Co7Au (Fm-3m)

Co7Au was modelled from Pd7Cu (Fm-3m) by replacing Pd by Co, then replacing Cu by Au.

The geometry is from r2SCAN (VASP, 500 eV cutoff) under symmetry constraints. Single-point runs followed with PBEsol+SOC (VASP). Values from PBEsol (VASP) and the machine-learned potential SevenNet-0 follow a separate relaxation.

Computing times, on virtual CPUs of a shared Intel Xeon server
Method | k-points | One run
r2SCAN (VASP) | 9×9×9 | not given
PBEsol (VASP) | 9×9×9 | not given
PBEsol+SOC (VASP) | 9×9×9 | not given
revTPSS (VASP) | 9×9×9 | not given
SevenNet-0 | n/a | under 1 s on 1 CPU
PBEsol+DMFT (w2dynamics) | 14×14×14 | 14 min on 8 CPUs
One run is the wall time to compute the 8-atom cell from scratch, at fixed geometry with those k-points, plus any analysis of its bands, orbitals and charges, which differs between methods. DMFT's k-points and times are for primitive cells, which can have fewer atoms, and one run covers its bands and all the iterations of its loop.

r2SCAN tends to overstate a metal's moments. The density of states is a broadened average over interpolated bands, and can be 20% or more from the value at the Fermi level itself. Bulk Co7Au was computed with parallel spins. At its relaxed geometry under PBEsol, the lower of two antiparallel starts ends about 115 meV per magnetic atom higher, and no other order was tried.

Cubic, Fm-3m (No. 225), with a = 7.220 Å
Au 4b (0, 0, 1/2)
Co 4a (0, 0, 0), 24d (0, 1/4, 1/4)

Property | Method and value
Formation energy (eV/atom) | r2SCAN gives 0.116, PBEsol gives 0.140, SevenNet-0 gives 0.138
Spin moment per atom (μB) | r2SCAN gives 1.64, PBEsol gives 1.40, PBEsol+SOC gives 1.47
Volume per atom (Å³) | r2SCAN gives 11.76, PBEsol gives 11.25, SevenNet-0 gives 11.99
Density of states at E_F (states/eV per atom) | r2SCAN gives 0.98, PBEsol gives 1.20, PBEsol+SOC gives 1.33

It has no band gap in r2SCAN, and the states at the Fermi level are mainly Co d. Dynamical mean-field theory (PBEsol+DMFT in w2dynamics; U = 7.3 eV and J = 0.88 eV on Co d) describes the paramagnet at 600 K. Such results depend on U and J. The paramagnet is a metal whose quasiparticles are damped, so its mass enhancement is rough. It has a mass enhancement of 3.1 and unscreened d moments of up to 1.1 μB.

At 0 K, r2SCAN finds it unstable against strain. In r2SCAN it is unstable against its elements.